Monoclinic CuAgGeSeTe2 from first principles

CuAgGeSeTe2 was built from Ag2GeSeTe2 (Cmc21) by replacing 50% of the Ag by Cu in an ordered pattern.

How was it computed?
r2SCAN: meta-GGA DFT (our DFT code), gave the structure
HSE06: hybrid DFT (VASP), at the r2SCAN geometry
PBEsol: plane-wave DFT (our DFT code), relaxed for itself
r2SCAN+SOC: meta-GGA DFT (our DFT code), at the r2SCAN geometry

Computing times, on virtual CPUs of a shared AMD EPYC server
Method | k-points | One run
r2SCAN (our DFT code) | 5×5×5 | 4.4 min on 2 CPUs
PBEsol (our DFT code) | 5×5×5 | 3.8 min on 1 CPU
TASK (GPAW) | 5×5×5 | not given
r2SCAN+SOC (our DFT code) | 5×5×5 | 2.7 min on 6 CPUs
r2SCANh (VASP) | 3×3×3 | not given
HSE06 (VASP) | 3×3×3 | not given
One run is the wall time to compute the 12-atom cell from scratch, at fixed geometry with those k-points, plus any analysis of its bands, orbitals and charges, which differs between methods.

Where are the atoms?
Monoclinic, P21 (No. 4), with a = 7.304 Å, b = 6.938 Å, c = 7.380 Å, β = 119.5°
Ge 2a (0.349, 0.996, 0.009)
Se 2a (0.350, 0.365, 0.016)
Cu 2a (0.338, 0.499, 0.308)
Ag 2a (0.003, 0.498, 0.679)
Te 2a (0.368, 0.865, 0.346), 2a (0.000, 0.397, 0.311)

Cu has 1 Se at 2.39 and 3 Te at 2.55 to 2.57 Å; Ag has 1 Se at 2.69 and 3 Te at 2.77 to 2.80 Å; Ge has 2 Se at 2.47 to 2.56 and 2 Te at 2.57 to 2.58 Å.

What does the calculation predict?
Property | Method and value
Band gap (eV) | r2SCAN gives 0.21, HSE06 gives 0.59, PBEsol gives 0.09, r2SCAN+SOC gives 0.11
Formation energy (eV/atom) | r2SCAN gives −0.133, PBEsol gives −0.065
Volume per atom (Å³) | r2SCAN gives 27.12, PBEsol gives 26.34
Bulk modulus (GPa) | PBEsol gives 55
Shear modulus (GPa) | PBEsol gives 18
Debye temperature from elasticity (K) | PBEsol gives 194

The r2SCAN gap is so narrow that the bands may be crossed or inverted.

What is known of its stability?
At 0 K, r2SCAN finds no imaginary vibration at the zone centre.